Relaxed structures: Sn2Si3

In Sn2Si3, one Sn atom in 12 (site 2 of 3) was replaced by Ge or Bi. All runs used one cell of 30 atoms, in which the atoms and the lattice relaxed.

Sn2Si3 (started in I-4m2), relaxed in vdW-DF2 (VASP):
{"group": "F222", "cell": {"a": 6.063, "b": 6.064, "c": 30.573}, "sites": [["Si", "8g", 0, 0, 0.302], ["Si", "8h", 0.25, 0.25, 0.0518], ["Si", "8h", 0.25, 0.25, 0.6556], ["Sn", "4b", 0, 0, 0.5], ["Sn", "4c", 0.25, 0.25, 0.25], ["Sn", "8g", 0, 0, 0.1034]]}

Sn2Si3 (I-4m2), relaxed in r2SCAN+SOC (our DFT code):
{"group": "I-4m2", "cell": {"a": 4.16, "c": 29.631}, "sites": [["Si", "4e", 0, 0, 0.3021], ["Si", "4f", 0, 0.5, 0.1554], ["Si", "4f", 0, 0.5, 0.5517], ["Sn", "2b", 0, 0, 0.5], ["Sn", "2d", 0, 0.5, 0.75], ["Sn", "4e", 0, 0, 0.1032]]}

Sn2Si3 (I-4m2), relaxed in LDA (CP2K):
{"group": "I-4m2", "cell": {"a": 4.1, "c": 29.13}, "sites": [["Si", "4e", 0, 0, 0.302], ["Si", "4f", 0, 0.5, 0.1551], ["Si", "4f", 0, 0.5, 0.5516], ["Sn", "2b", 0, 0, 0.5], ["Sn", "2d", 0, 0.5, 0.75], ["Sn", "4e", 0, 0, 0.1031]]}

Ge substituting for Sn (site 2 of 3) in Sn2Si3 (I-4m2), 1 in 12, relaxed in r2SCAN (our DFT code):
{"group": "F222", "cell": {"a": 5.856, "b": 17.569, "c": 29.451}, "sites": [["Ge", "4a", 0, 0, 0], ["Si", "8g", 0, 0, 0.1978], ["Si", "8g", 0, 0, 0.4078], ["Si", "8h", 0.25, 0.25, 0.052], ["Si", "16k", 0.0006, 0.1673, 0.6978], ["Si", "16k", 0.0009, 0.165, 0.0933], ["Si", "16k", 0.2376, 0.0793, 0.951], ["Sn", "4c", 0.25, 0.25, 0.25], ["Sn", "8f", 0, 0.1653, 0.5], ["Sn", "8h", 0.25, 0.25, 0.6452], ["Sn", "8i", 0.25, 0.0839, 0.75], ["Sn", "16k", 0.2467, 0.0832, 0.354]]}

Ge substituting for Sn (site 2 of 3) in Sn2Si3 (I-4m2), 1 in 12, relaxed in PBEsol (our DFT code):
{"group": "F222", "cell": {"a": 5.839, "b": 17.517, "c": 29.349}, "sites": [["Ge", "4a", 0, 0, 0], ["Si", "8g", 0, 0, 0.1978], ["Si", "8g", 0, 0, 0.4079], ["Si", "8h", 0.25, 0.25, 0.0521], ["Si", "16k", 0.0007, 0.1673, 0.6977], ["Si", "16k", 0.0008, 0.1649, 0.0932], ["Si", "16k", 0.2376, 0.0793, 0.951], ["Sn", "4c", 0.25, 0.25, 0.25], ["Sn", "8f", 0, 0.1653, 0.5], ["Sn", "8h", 0.25, 0.25, 0.645], ["Sn", "8i", 0.25, 0.0839, 0.75], ["Sn", "16k", 0.2465, 0.0831, 0.3542]]}

Ge substituting for Sn (site 2 of 3) in Sn2Si3 (I-4m2), 1 in 12, relaxed in vdW-DF2 (VASP):
{"group": "F222", "cell": {"a": 6.034, "b": 18.099, "c": 30.385}, "sites": [["Ge", "4b", 0, 0, 0.5], ["Si", "8g", 0, 0, 0.0922], ["Si", "8g", 0, 0, 0.3023], ["Si", "8h", 0.25, 0.25, 0.552], ["Si", "16k", 0.0005, 0.1672, 0.1977], ["Si", "16k", 0.0014, 0.1652, 0.5932], ["Si", "16k", 0.2385, 0.0796, 0.4509], ["Sn", "4d", 0.25, 0.25, 0.75], ["Sn", "8f", 0, 0.1654, 0], ["Sn", "8h", 0.25, 0.25, 0.1451], ["Sn", "8i", 0.25, 0.0838, 0.25], ["Sn", "16k", 0.2469, 0.0833, 0.8542]]}

Ge substituting for Sn (site 2 of 3) in Sn2Si3 (I-4m2), 1 in 12, relaxed in r2SCAN+SOC (our DFT code):
{"group": "F222", "cell": {"a": 5.854, "b": 17.563, "c": 29.448}, "sites": [["Ge", "4b", 0, 0, 0.5], ["Si", "8g", 0, 0, 0.0923], ["Si", "8g", 0, 0, 0.3022], ["Si", "8h", 0.25, 0.25, 0.552], ["Si", "16k", 0.0006, 0.1673, 0.1978], ["Si", "16k", 0.0009, 0.165, 0.5933], ["Si", "16k", 0.2377, 0.0793, 0.451], ["Sn", "4d", 0.25, 0.25, 0.75], ["Sn", "8f", 0, 0.1653, 0], ["Sn", "8h", 0.25, 0.25, 0.1452], ["Sn", "8i", 0.25, 0.0839, 0.25], ["Sn", "16k", 0.2467, 0.0832, 0.854]]}

Ge substituting for Sn (site 2 of 3) in Sn2Si3 (I-4m2), 1 in 12, relaxed in LDA (CP2K):
{"group": "F222", "cell": {"a": 5.772, "b": 17.315, "c": 28.967}, "sites": [["Ge", "4b", 0, 0, 0.5], ["Si", "8g", 0, 0, 0.0927], ["Si", "8g", 0, 0, 0.302], ["Si", "8h", 0.25, 0.25, 0.552], ["Si", "16k", 0.0006, 0.1673, 0.1979], ["Si", "16k", 0.0008, 0.1651, 0.5937], ["Si", "16k", 0.2382, 0.0795, 0.451], ["Sn", "4d", 0.25, 0.25, 0.75], ["Sn", "8f", 0, 0.1653, 0], ["Sn", "8h", 0.25, 0.25, 0.1454], ["Sn", "8i", 0.25, 0.0839, 0.25], ["Sn", "16k", 0.2468, 0.0832, 0.8538]]}

Bi substituting for Sn (site 2 of 3) in Sn2Si3 (I-4m2), 1 in 12, relaxed in r2SCAN (our DFT code):
{"group": "F222", "cell": {"a": 5.904, "b": 17.724, "c": 29.634}, "sites": [["Bi", "4b", 0, 0, 0.5], ["Si", "8g", 0, 0, 0.0953], ["Si", "8g", 0, 0, 0.3016], ["Si", "8h", 0.25, 0.25, 0.5525], ["Si", "16k", 0.0003, 0.1666, 0.1985], ["Si", "16k", 0.002, 0.1672, 0.5948], ["Si", "16k", 0.2398, 0.0869, 0.0548], ["Sn", "4d", 0.25, 0.25, 0.75], ["Sn", "8f", 0, 0.1678, 0], ["Sn", "8h", 0.25, 0.25, 0.1469], ["Sn", "8i", 0.25, 0.0832, 0.25], ["Sn", "16k", 0.2497, 0.0837, 0.647]]}

Bi substituting for Sn (site 2 of 3) in Sn2Si3 (I-4m2), 1 in 12, relaxed in PBEsol (our DFT code):
{"group": "F222", "cell": {"a": 5.893, "b": 17.675, "c": 29.486}, "sites": [["Bi", "4b", 0, 0, 0.5], ["Si", "8g", 0, 0, 0.0951], ["Si", "8g", 0, 0, 0.3017], ["Si", "8h", 0.25, 0.25, 0.5526], ["Si", "16k", 0.0004, 0.1667, 0.1984], ["Si", "16k", 0.0025, 0.1671, 0.5946], ["Si", "16k", 0.2402, 0.0869, 0.0548], ["Sn", "4d", 0.25, 0.25, 0.75], ["Sn", "8f", 0, 0.1678, 0], ["Sn", "8h", 0.25, 0.25, 0.1466], ["Sn", "8i", 0.25, 0.0833, 0.25], ["Sn", "16k", 0.2499, 0.0837, 0.6469]]}

Bi substituting for Sn (site 2 of 3) in Sn2Si3 (I-4m2), 1 in 12, relaxed in vdW-DF2 (VASP):
{"group": "F222", "cell": {"a": 6.109, "b": 18.319, "c": 30.636}, "sites": [["Bi", "4b", 0, 0, 0.5], ["Si", "8g", 0, 0, 0.0954], ["Si", "8g", 0, 0, 0.3015], ["Si", "8h", 0.25, 0.25, 0.5525], ["Si", "16k", 0, 0.1666, 0.8016], ["Si", "16k", 0.0017, 0.1674, 0.5949], ["Si", "16k", 0.241, 0.0866, 0.0546], ["Sn", "4d", 0.25, 0.25, 0.75], ["Sn", "8f", 0, 0.1679, 0], ["Sn", "8h", 0.25, 0.25, 0.147], ["Sn", "8i", 0.25, 0.0833, 0.25], ["Sn", "16k", 0.2489, 0.0835, 0.6471]]}

Bi substituting for Sn (site 2 of 3) in Sn2Si3 (I-4m2), 1 in 12, relaxed in r2SCAN+SOC (our DFT code):
{"group": "F222", "cell": {"a": 5.906, "b": 17.724, "c": 29.606}, "sites": [["Bi", "4b", 0, 0, 0.5], ["Si", "8g", 0, 0, 0.0953], ["Si", "8g", 0, 0, 0.3016], ["Si", "8h", 0.25, 0.25, 0.5525], ["Si", "16k", 0.0003, 0.1666, 0.1985], ["Si", "16k", 0.0021, 0.1672, 0.5948], ["Si", "16k", 0.2398, 0.087, 0.0548], ["Sn", "4d", 0.25, 0.25, 0.75], ["Sn", "8f", 0, 0.1678, 0], ["Sn", "8h", 0.25, 0.25, 0.1468], ["Sn", "8i", 0.25, 0.0832, 0.25], ["Sn", "16k", 0.2497, 0.0837, 0.647]]}

Bi substituting for Sn (site 2 of 3) in Sn2Si3 (I-4m2), 1 in 12, relaxed in LDA (CP2K):
{"group": "F222", "cell": {"a": 5.814, "b": 17.461, "c": 29.148}, "sites": [["Bi", "4b", 0, 0, 0.5], ["Si", "8g", 0, 0, 0.0958], ["Si", "8g", 0, 0, 0.3014], ["Si", "8h", 0.25, 0.25, 0.5523], ["Si", "16k", 0.0004, 0.1667, 0.1986], ["Si", "16k", 0.0024, 0.1672, 0.5952], ["Si", "16k", 0.2395, 0.0871, 0.0548], ["Sn", "4d", 0.25, 0.25, 0.75], ["Sn", "8f", 0, 0.1677, 0], ["Sn", "8h", 0.25, 0.25, 0.147], ["Sn", "8i", 0.25, 0.0833, 0.25], ["Sn", "16k", 0.2498, 0.0837, 0.6472]]}
